Relaxed structures: Pt3In

In Pt3In, one In atom in 8 was replaced by V, As or W. All runs used one cell of 32 atoms, in which the atoms and the lattice relaxed.

Pt3In (Pm-3m), relaxed in SOGGA11 (VASP):
{"group": "Pm-3m", "cell": {"a": 4.025}, "sites": [["In", "1a", 0, 0, 0], ["Pt", "3c", 0, 0.5, 0.5]]}

V substituting for In in Pt3In (Pm-3m), 1 in 8, relaxed in r2SCAN (our DFT code):
{"group": "Pm-3m", "cell": {"a": 7.996}, "sites": [["In", "1b", 0.5, 0.5, 0.5], ["In", "3c", 0, 0.5, 0.5], ["In", "3d", 0, 0, 0.5], ["Pt", "12i", 0, 0.2428, 0.2428], ["Pt", "12j", 0.2487, 0.2487, 0.5], ["V", "1a", 0, 0, 0]]}

V substituting for In in Pt3In (Pm-3m), 1 in 8, relaxed in PBEsol (our DFT code):
{"group": "Pm-3m", "cell": {"a": 7.954}, "sites": [["In", "1b", 0.5, 0.5, 0.5], ["In", "3c", 0, 0.5, 0.5], ["In", "3d", 0, 0, 0.5], ["Pt", "12i", 0, 0.2429, 0.2429], ["Pt", "12j", 0.2487, 0.2487, 0.5], ["V", "1a", 0, 0, 0]]}

V substituting for In in Pt3In (Pm-3m), 1 in 8, relaxed in SOGGA11 (VASP):
{"group": "Pm-3m", "cell": {"a": 8.018}, "sites": [["In", "1b", 0.5, 0.5, 0.5], ["In", "3c", 0, 0.5, 0.5], ["In", "3d", 0, 0, 0.5], ["Pt", "12i", 0, 0.2429, 0.2429], ["Pt", "12j", 0.2489, 0.2489, 0.5], ["V", "1a", 0, 0, 0]]}

V substituting for In in Pt3In (Pm-3m), 1 in 8, relaxed in r2SCAN+SOC (our DFT code):
{"group": "Pm-3m", "cell": {"a": 7.992}, "sites": [["In", "1b", 0.5, 0.5, 0.5], ["In", "3c", 0, 0.5, 0.5], ["In", "3d", 0, 0, 0.5], ["Pt", "12i", 0, 0.243, 0.243], ["Pt", "12j", 0.2487, 0.2487, 0.5], ["V", "1a", 0, 0, 0]]}

V substituting for In in Pt3In (Pm-3m), 1 in 8, relaxed in HSE06 (our DFT code):
{"group": "Pm-3m", "cell": {"a": 7.977}, "sites": [["In", "1b", 0.5, 0.5, 0.5], ["In", "3c", 0, 0.5, 0.5], ["In", "3d", 0, 0, 0.5], ["Pt", "12i", 0, 0.2425, 0.2425], ["Pt", "12j", 0.2485, 0.2485, 0.5], ["V", "1a", 0, 0, 0]]}

As substituting for In in Pt3In (Pm-3m), 1 in 8, relaxed in r2SCAN (our DFT code):
{"group": "Pm-3m", "cell": {"a": 8.014}, "sites": [["As", "1a", 0, 0, 0], ["In", "1b", 0.5, 0.5, 0.5], ["In", "3c", 0, 0.5, 0.5], ["In", "3d", 0, 0, 0.5], ["Pt", "12i", 0, 0.2486, 0.2486], ["Pt", "12j", 0.2494, 0.2494, 0.5]]}

As substituting for In in Pt3In (Pm-3m), 1 in 8, relaxed in PBEsol (our DFT code):
{"group": "Pm-3m", "cell": {"a": 7.971}, "sites": [["As", "1a", 0, 0, 0], ["In", "1b", 0.5, 0.5, 0.5], ["In", "3c", 0, 0.5, 0.5], ["In", "3d", 0, 0, 0.5], ["Pt", "12i", 0, 0.2485, 0.2485], ["Pt", "12j", 0.2494, 0.2494, 0.5]]}

As substituting for In in Pt3In (Pm-3m), 1 in 8, relaxed in SOGGA11 (VASP):
{"group": "Pm-3m", "cell": {"a": 8.031}, "sites": [["As", "1a", 0, 0, 0], ["In", "1b", 0.5, 0.5, 0.5], ["In", "3c", 0, 0.5, 0.5], ["In", "3d", 0, 0, 0.5], ["Pt", "12i", 0, 0.2479, 0.2479], ["Pt", "12j", 0.2493, 0.2493, 0.5]]}

As substituting for In in Pt3In (Pm-3m), 1 in 8, relaxed in r2SCAN+SOC (our DFT code):
{"group": "Pm-3m", "cell": {"a": 8.011}, "sites": [["As", "1a", 0, 0, 0], ["In", "1b", 0.5, 0.5, 0.5], ["In", "3c", 0, 0.5, 0.5], ["In", "3d", 0, 0, 0.5], ["Pt", "12i", 0, 0.2487, 0.2487], ["Pt", "12j", 0.2495, 0.2495, 0.5]]}

As substituting for In in Pt3In (Pm-3m), 1 in 8, relaxed in HSE06 (our DFT code):
{"group": "Pm-3m", "cell": {"a": 7.993}, "sites": [["As", "1a", 0, 0, 0], ["In", "1b", 0.5, 0.5, 0.5], ["In", "3c", 0, 0.5, 0.5], ["In", "3d", 0, 0, 0.5], ["Pt", "12i", 0, 0.2481, 0.2481], ["Pt", "12j", 0.2492, 0.2492, 0.5]]}

W substituting for In in Pt3In (Pm-3m), 1 in 8, relaxed in r2SCAN (our DFT code):
{"group": "Pm-3m", "cell": {"a": 8.009}, "sites": [["In", "1b", 0.5, 0.5, 0.5], ["In", "3c", 0, 0.5, 0.5], ["In", "3d", 0, 0, 0.5], ["Pt", "12i", 0, 0.2434, 0.2434], ["Pt", "12j", 0.2489, 0.2489, 0.5], ["W", "1a", 0, 0, 0]]}

W substituting for In in Pt3In (Pm-3m), 1 in 8, relaxed in PBEsol (our DFT code):
{"group": "Pm-3m", "cell": {"a": 7.967}, "sites": [["In", "1b", 0.5, 0.5, 0.5], ["In", "3c", 0, 0.5, 0.5], ["In", "3d", 0, 0, 0.5], ["Pt", "12i", 0, 0.2437, 0.2437], ["Pt", "12j", 0.249, 0.249, 0.5], ["W", "1a", 0, 0, 0]]}

W substituting for In in Pt3In (Pm-3m), 1 in 8, relaxed in SOGGA11 (VASP):
{"group": "Pm-3m", "cell": {"a": 8.029}, "sites": [["In", "1b", 0.5, 0.5, 0.5], ["In", "3c", 0, 0.5, 0.5], ["In", "3d", 0, 0, 0.5], ["Pt", "12i", 0, 0.2432, 0.2432], ["Pt", "12j", 0.249, 0.249, 0.5], ["W", "1a", 0, 0, 0]]}

W substituting for In in Pt3In (Pm-3m), 1 in 8, relaxed in r2SCAN+SOC (our DFT code):
{"group": "Pm-3m", "cell": {"a": 8.005}, "sites": [["In", "1b", 0.5, 0.5, 0.5], ["In", "3c", 0, 0.5, 0.5], ["In", "3d", 0, 0, 0.5], ["Pt", "12i", 0, 0.2436, 0.2436], ["Pt", "12j", 0.249, 0.249, 0.5], ["W", "1a", 0, 0, 0]]}

W substituting for In in Pt3In (Pm-3m), 1 in 8, relaxed in HSE06 (our DFT code):
{"group": "Pm-3m", "cell": {"a": 7.991}, "sites": [["In", "1b", 0.5, 0.5, 0.5], ["In", "3c", 0, 0.5, 0.5], ["In", "3d", 0, 0, 0.5], ["Pt", "12i", 0, 0.2432, 0.2432], ["Pt", "12j", 0.2488, 0.2488, 0.5], ["W", "1a", 0, 0, 0]]}
